Relaxed structures: ZrPtSi

One point defect at a time was put into ZrPtSi: Pt vacancy; Si-on-Pt antisite; N interstitial. The perfect cell has 24 atoms. Its lattice was held, and the atoms relaxed.

A neutral Si-on-Pt antisite in ZrPtSi (Pnma), 24-atom cell, relaxed in PBE (VASP):
24
Lattice="-6.6511 3.9236 0 6.6511 3.9236 0 0 -3.9236 -7.6073" pbc="T T T"
Pt -2.349 -0.981 -7.116
Si -2.044 2.943 -6.916
Si 1.798 -0.981 -6.757
Si 1.816 2.943 -6.682
Zr -0.162 -2.986 -6.245
Zr -0.162 1.024 -6.245
Zr 3.206 0.888 -5.21
Zr -3.445 1.074 -5.21
Si -1.573 -0.981 -4.747
Si -1.427 2.943 -4.588
Pt 0.956 -0.981 -4.356
Pt 1.094 2.943 -4.28
Pt -0.989 0.945 -3.291
Pt -0.989 4.94 -3.291
Si 1.547 0.941 -2.923
Si 1.547 4.945 -2.923
Zr -3.199 2.943 -2.454
Zr 3.479 2.943 -2.461
Zr 0.139 2.943 -1.373
Zr 0.037 6.866 -1.297
Si -1.866 0.966 -0.908
Si -1.866 4.919 -0.908
Pt -4.424 4.885 -0.553
Pt 2.227 4.924 -0.553

A neutral N interstitial in ZrPtSi (Pnma), 24-atom cell, relaxed in PBE (VASP):
25
Lattice="-6.6511 3.9236 0 6.6511 3.9236 0 0 -3.9236 -7.6073" pbc="T T T"
Pt -2.324 -0.98 -7.157
Pt 4.327 -0.982 -7.157
Si 1.78 -0.96 -6.663
Si 1.78 2.922 -6.663
Zr -0.152 -2.943 -6.242
Zr -0.129 0.981 -6.232
Zr -3.44 0.981 -5.156
Zr 3.261 0.981 -5.248
Si -1.519 -0.972 -4.752
Si -1.519 2.934 -4.752
Pt 1.002 -1.002 -4.306
Pt 1.002 2.964 -4.306
Pt -1.004 0.981 -3.301
Pt -0.834 4.905 -3.279
N 3.039 0.981 -3.247
Si 1.624 4.905 -2.896
Si 1.369 0.981 -2.751
Zr 3.522 2.893 -2.482
Zr -3.129 2.993 -2.482
Zr 0.189 2.98 -1.324
Zr 0.189 6.829 -1.324
Si -1.726 0.981 -0.922
Si -1.711 4.905 -0.869
Pt 2.369 4.905 -0.536
Pt -4.337 4.905 -0.363
